Computed properties of LiAsBr4 (C2/m)

LiAsBr4 was derived from CuSbCl4 (C2/m; itself made from CoCl2 by substitution) by replacing Sb by As, then replacing Cl by Br, then replacing Cu by Li.

Method
Structure relaxed by PBE+D3(BJ) in the program VASP. Also run on that structure: the hybrid HSE06 (our DFT code). Relaxed separately: the machine-learned potential MACE-MPA-0+D3(BJ).

Computing times, on virtual CPUs of a shared Intel Xeon (Granite Rapids) server
Method | k-points | One run
PBE+D3(BJ) (VASP) | 7×7×4 | not given
r2SCAN+D3(BJ) (GPAW) | 7×7×4 | 4 min on 4 CPUs
HSE06 (our DFT code) | 4×4×2 | not given
MACE-MPA-0+D3(BJ) | n/a | under 1 s on 1 CPU
One run is the wall time to compute the 6-atom cell from scratch, at fixed geometry with those k-points, plus any analysis of its bands, orbitals and charges, which differs between methods.

The HSE06 k-mesh misses a band edge, which was reached by a step of 0.20 eV along the PBE+D3(BJ) bands. The formation energy's elemental references include the Br2 molecule.

Properties
Band gap (eV): PBE+D3(BJ) gives 1.93, HSE06 gives 2.68
Formation energy (eV/atom): PBE+D3(BJ) gives −1.014, MACE-MPA-0+D3(BJ) gives −1.083
Volume per atom (Å³): PBE+D3(BJ) gives 26.22, MACE-MPA-0+D3(BJ) gives 26.63
Bulk modulus (GPa): PBE+D3(BJ) gives 17, MACE-MPA-0+D3(BJ) gives 16

In PBE+D3(BJ) the gap is indirect; the valence edge is mainly Br p; the conduction edge is mainly As p and Br p.

Stability
At 0 K, PBE+D3(BJ) finds a vibration that is very soft or unstable, though local-orbital vdW-DF-cx in the program SIESTA finds no imaginary vibration at the zone centre.

Structure
The crystal is monoclinic (C2/m). Its primitive cell in JSON:
{"lattice_angstrom": [[6.3128, -1.8991, 0.0506], [6.3128, 1.8991, 0.0506], [-1.0474, 0.0, 6.5519]], "species": ["Br", "Br", "Br", "Br", "Li", "As"], "fractional": [[0.1257, 0.1257, 0.3735], [0.3808, 0.3808, 0.1384], [0.6192, 0.6192, 0.8616], [0.8743, 0.8743, 0.6265], [0.0, 0.0, 0.0], [0.5, 0.5, 0.5]]}